Computed properties of MgIn2HfO6 (R-3)

MgIn2HfO6 was built from MgLa2HfO6 (R-3) by replacing La by In.

Method
We optimised the atoms and lattice with plane-wave r2SCAN in VASP, keeping the symmetry. For comparison we relaxed it with the hybrid HSE06 (VASP) and PBEsol (VASP).

Computing times, on virtual CPUs of a shared Intel Xeon server
Method | k-points | One run
r2SCAN (VASP) | 6×6×6 | 2.5 min on 2 CPUs
PBEsol (VASP) | 6×6×6 | 2.1 min on 1 CPU
TPSS (VASP) | 6×6×6 | 2.1 min on 4 CPUs
r2SCAN0 (VASP) | 3×3×3 | 4.9 min on 16 CPUs
HSE06 (VASP) | 3×3×3 | 5.2 min on 16 CPUs
One run is the wall time to compute the 10-atom cell from scratch, at fixed geometry with those k-points, plus any analysis of its bands, orbitals and charges, which differs between methods. Semilocal runs correct the energies, forces and stresses of r2SCAN0 (VASP) and HSE06 (VASP) for a coarse k-mesh, and a single run's time leaves them out.

The HSE06 k-mesh is coarse, which can put its gap about 0.05 eV off.

Properties
Band gap (eV): r2SCAN gives 3.18, HSE06 gives 4.25, PBEsol gives 2.55
Formation energy (eV/atom): r2SCAN gives −2.620, HSE06 gives −2.436, PBEsol gives −2.410
Volume per atom (Å³): r2SCAN gives 12.37, HSE06 gives 12.37, PBEsol gives 12.36
Mean static permittivity: PBEsol gives 18.2
Bulk modulus (GPa): r2SCAN gives 143, PBEsol gives 137
Harmonic-mean electron mass (m_e): r2SCAN gives 0.350, HSE06 gives 0.354, PBEsol gives 0.324

In r2SCAN the gap is indirect; the valence edge is mainly O p. r2SCAN0 typically makes a semiconductor's gap 0.7 eV too wide. The hybrid r2SCAN0 in the program VASP disagrees on the band gap, giving 5.45 eV.

Stability
At 0 K, PBEsol finds no imaginary vibration at the zone centre.

Structure
{"space_group": "R-3 (No. 148, hexagonal axes)", "abc_angstrom": [5.42, 5.42, 14.585], "angles": [90, 90, 120], "sites": [["O", "18f", 0.0506, 0.3539, 0.0767], ["Mg", "3a", 0, 0, 0], ["In", "6c", 0, 0, 0.2906], ["Hf", "3b", 0, 0, 0.5]]}

Hf has 6 O at 2.08 Å; Mg has 6 O at 2.12 Å; In has 6 O at 2.09 to 2.38 Å.